Relaxed structures: ZrC

In ZrC, every Zr atom was replaced by Nb, Hf or Ta. Each began in the structure of ZrC, and the atoms and the lattice relaxed within its symmetry.

TaC (Fm-3m), held on the lattice of ZrC, relaxed in PBEsol (VASP):
{"group": "Fm-3m", "cell": {"a": 4.672}, "sites": [["C", "4b", 0, 0, 0.5], ["Ta", "4a", 0, 0, 0]]}
